Relaxed structures: LiNbO3

In LiNbO3, one Li atom in 8 was replaced by Al, Ge or Se. All runs used one cell of 40 atoms, in which the atoms and the lattice relaxed.

Al substituting for Li in LiNbO3 (R-3), 1 in 8, spin-polarized, relaxed in r2SCAN:
{"group": "R3", "cell": {"a": 10.354, "c": 13.987}, "sites": [["Al", "3a", 0, 0, 0.8481], ["Li", "3a", 0, 0, 0.1431], ["Li", "9b", 0.0011, 0.5021, 0.8568], ["Li", "9b", 0.0065, 0.5022, 0.1391], ["Nb", "3a", 0, 0, 0.3547], ["Nb", "3a", 0, 0, 0.6407], ["Nb", "9b", 0.0002, 0.4958, 0.644], ["Nb", "9b", 0.1682, 0.8291, 0.6886], ["O", "9b", 0.0073, 0.3518, 0.7449], ["O", "9b", 0.0095, 0.8213, 0.0808], ["O", "9b", 0.0147, 0.6748, 0.5944], ["O", "9b", 0.0189, 0.8675, 0.7537], ["O", "9b", 0.0231, 0.1777, 0.5884], ["O", "9b", 0.1604, 0.0134, 0.2524], ["O", "9b", 0.1649, 0.0088, 0.9175], ["O", "9b", 0.1734, 0.1544, 0.4104]]}

Al substituting for Li in LiNbO3 (R-3), 1 in 8, spin-polarized, relaxed in PBEsol:
{"group": "R3", "cell": {"a": 10.344, "c": 13.92}, "sites": [["Al", "3a", 0, 0, 0.8511], ["Li", "3a", 0, 0, 0.1403], ["Li", "9b", 0.0019, 0.5027, 0.8566], ["Li", "9b", 0.0095, 0.5038, 0.1418], ["Nb", "3a", 0, 0, 0.3528], ["Nb", "3a", 0, 0, 0.6408], ["Nb", "9b", 0, 0.4987, 0.6442], ["Nb", "9b", 0.1652, 0.8305, 0.6899], ["O", "9b", 0.0091, 0.3518, 0.7429], ["O", "9b", 0.0109, 0.8203, 0.0805], ["O", "9b", 0.0185, 0.8677, 0.7551], ["O", "9b", 0.0192, 0.6787, 0.5917], ["O", "9b", 0.0219, 0.1776, 0.5875], ["O", "9b", 0.1604, 0.0135, 0.2521], ["O", "9b", 0.1648, 0.0077, 0.9199], ["O", "9b", 0.1743, 0.1555, 0.4095]]}

Al substituting for Li in LiNbO3 (R-3), 1 in 8, spin-polarized, relaxed in HSE06:
{"group": "R3", "cell": {"a": 10.324, "c": 14.048}, "sites": [["Al", "3a", 0, 0, 0.8475], ["Li", "3a", 0, 0, 0.1428], ["Li", "9b", 0.0022, 0.5034, 0.8573], ["Li", "9b", 0.0064, 0.501, 0.137], ["Nb", "3a", 0, 0, 0.3546], ["Nb", "3a", 0, 0, 0.6425], ["Nb", "9b", 0.0004, 0.495, 0.6454], ["Nb", "9b", 0.1687, 0.8288, 0.6867], ["O", "9b", 0.0086, 0.8209, 0.0799], ["O", "9b", 0.0087, 0.3531, 0.7448], ["O", "9b", 0.0142, 0.673, 0.596], ["O", "9b", 0.02, 0.8681, 0.7528], ["O", "9b", 0.0245, 0.1773, 0.5893], ["O", "9b", 0.1608, 0.014, 0.254], ["O", "9b", 0.1653, 0.0087, 0.9174], ["O", "9b", 0.173, 0.1532, 0.4102]]}

Ge substituting for Li in LiNbO3 (R-3), 1 in 8, spin-polarized, relaxed in r2SCAN:
{"group": "R3", "cell": {"a": 10.498, "c": 14.416}, "sites": [["Ge", "3a", 0, 0, 0.8403], ["Li", "3a", 0, 0, 0.1439], ["Li", "9b", 0.0062, 0.4996, 0.8597], ["Li", "9b", 0.0187, 0.5015, 0.1458], ["Nb", "3a", 0, 0, 0.3553], ["Nb", "3a", 0, 0, 0.635], ["Nb", "9b", 0.1638, 0.3383, 0.6878], ["Nb", "9b", 0.1664, 0.8285, 0.9812], ["O", "9b", 0.0044, 0.8203, 0.0757], ["O", "9b", 0.0114, 0.3205, 0.0807], ["O", "9b", 0.0192, 0.1735, 0.5863], ["O", "9b", 0.0204, 0.866, 0.743], ["O", "9b", 0.0235, 0.6753, 0.5917], ["O", "9b", 0.1348, 0.4604, 0.5877], ["O", "9b", 0.1569, 0.0147, 0.2577], ["O", "9b", 0.1723, 0.1534, 0.4111]]}

Ge substituting for Li in LiNbO3 (R-3), 1 in 8, spin-polarized, relaxed in PBEsol:
{"group": "R3", "cell": {"a": 10.45, "c": 14.348}, "sites": [["Ge", "3a", 0, 0, 0.8461], ["Li", "3a", 0, 0, 0.1439], ["Li", "9b", 0.0052, 0.5011, 0.8591], ["Li", "9b", 0.0157, 0.502, 0.1448], ["Nb", "3a", 0, 0, 0.3549], ["Nb", "3a", 0, 0, 0.6367], ["Nb", "9b", 0.1651, 0.3372, 0.6873], ["Nb", "9b", 0.1675, 0.8296, 0.9817], ["O", "9b", 0.0057, 0.8204, 0.0765], ["O", "9b", 0.0103, 0.3202, 0.08], ["O", "9b", 0.0179, 0.8627, 0.7429], ["O", "9b", 0.0205, 0.1746, 0.5865], ["O", "9b", 0.0239, 0.675, 0.5911], ["O", "9b", 0.1403, 0.4656, 0.5874], ["O", "9b", 0.1568, 0.0137, 0.2574], ["O", "9b", 0.1734, 0.1536, 0.4114]]}

Ge substituting for Li in LiNbO3 (R-3), 1 in 8, spin-polarized, relaxed in HSE06:
{"group": "R3", "cell": {"a": 10.479, "c": 14.554}, "sites": [["Ge", "3a", 0, 0, 0.8373], ["Li", "3a", 0, 0, 0.1418], ["Li", "9b", 0.0086, 0.5014, 0.8616], ["Li", "9b", 0.0263, 0.4992, 0.1458], ["Nb", "3a", 0, 0, 0.354], ["Nb", "3a", 0, 0, 0.6351], ["Nb", "9b", 0.1641, 0.3391, 0.6862], ["Nb", "9b", 0.1669, 0.8295, 0.9827], ["O", "9b", 0.0031, 0.8195, 0.0749], ["O", "9b", 0.0119, 0.3189, 0.0803], ["O", "9b", 0.0196, 0.1729, 0.5863], ["O", "9b", 0.0233, 0.6743, 0.5943], ["O", "9b", 0.0247, 0.8699, 0.741], ["O", "9b", 0.1329, 0.4598, 0.5883], ["O", "9b", 0.1578, 0.0163, 0.2592], ["O", "9b", 0.1709, 0.152, 0.4101]]}

Se substituting for Li in LiNbO3 (R-3), 1 in 8, spin-polarized, relaxed in r2SCAN:
{"group": "R3", "cell": {"a": 10.547, "c": 14.464}, "sites": [["Li", "3a", 0, 0, 0.1356], ["Li", "9b", 0.1643, 0.3334, 0.1913], ["Li", "9b", 0.1654, 0.3392, 0.475], ["Nb", "3a", 0, 0, 0.3552], ["Nb", "3a", 0, 0, 0.6433], ["Nb", "9b", 0.002, 0.5031, 0.3542], ["Nb", "9b", 0.1694, 0.3393, 0.981], ["O", "9b", 0.0053, 0.3135, 0.0769], ["O", "9b", 0.0082, 0.8152, 0.0764], ["O", "9b", 0.0089, 0.8466, 0.7362], ["O", "9b", 0.0228, 0.1721, 0.5883], ["O", "9b", 0.0267, 0.67, 0.5882], ["O", "9b", 0.1315, 0.456, 0.5837], ["O", "9b", 0.1557, 0.0133, 0.2584], ["O", "9b", 0.174, 0.1492, 0.4106], ["Se", "3a", 0, 0, 0.9058]]}

Se substituting for Li in LiNbO3 (R-3), 1 in 8, spin-polarized, relaxed in PBEsol:
{"group": "R3", "cell": {"a": 10.502, "c": 14.381}, "sites": [["Li", "3a", 0, 0, 0.1344], ["Li", "9b", 0.0006, 0.4976, 0.8583], ["Li", "9b", 0.1663, 0.338, 0.475], ["Nb", "3a", 0, 0, 0.3535], ["Nb", "3a", 0, 0, 0.6444], ["Nb", "9b", 0.0024, 0.5026, 0.3538], ["Nb", "9b", 0.1687, 0.8292, 0.9817], ["O", "9b", 0.0066, 0.3146, 0.0768], ["O", "9b", 0.0082, 0.8157, 0.0765], ["O", "9b", 0.0092, 0.8481, 0.7373], ["O", "9b", 0.0227, 0.173, 0.5884], ["O", "9b", 0.0269, 0.6717, 0.5878], ["O", "9b", 0.1352, 0.4602, 0.5835], ["O", "9b", 0.1559, 0.0131, 0.2574], ["O", "9b", 0.1739, 0.1504, 0.4105], ["Se", "3a", 0, 0, 0.9067]]}

Se substituting for Li in LiNbO3 (R-3), 1 in 8, spin-polarized, relaxed in HSE06:
{"group": "R3", "cell": {"a": 10.52, "c": 14.571}, "sites": [["Li", "3a", 0, 0, 0.1317], ["Li", "9b", 0.1648, 0.343, 0.4748], ["Li", "9b", 0.1654, 0.3335, 0.1917], ["Nb", "3a", 0, 0, 0.3542], ["Nb", "3a", 0, 0, 0.6438], ["Nb", "9b", 0.002, 0.5041, 0.3532], ["Nb", "9b", 0.1684, 0.3392, 0.9819], ["O", "9b", 0.0035, 0.3115, 0.0759], ["O", "9b", 0.0081, 0.8147, 0.0754], ["O", "9b", 0.0095, 0.847, 0.7352], ["O", "9b", 0.024, 0.1719, 0.5893], ["O", "9b", 0.0268, 0.6684, 0.5895], ["O", "9b", 0.1315, 0.456, 0.5849], ["O", "9b", 0.1563, 0.0139, 0.2596], ["O", "9b", 0.174, 0.1468, 0.4098], ["Se", "3a", 0, 0, 0.9063]]}
